Relaxed structures: TaAg2

In TaAg2 at 9 GPa, every Ag atom was replaced by Co or Ge. Each began in the structure of TaAg2, and the atoms and the lattice relaxed at 9 GPa within its symmetry.

TaCo2 (I4/mmm), at 9 GPa, spin-polarized, relaxed in PBEsol (VASP):
{"group": "I4/mmm", "cell": {"a": 3.046, "c": 7.917}, "sites": [["Co", "4e", 0, 0, 0.3339], ["Ta", "2a", 0, 0, 0]]}

TaGe2 (I4/mmm), at 9 GPa, relaxed in PBEsol (VASP):
{"group": "I4/mmm", "cell": {"a": 2.759, "c": 12.848}, "sites": [["Ge", "4e", 0, 0, 0.3418], ["Ta", "2a", 0, 0, 0]]}
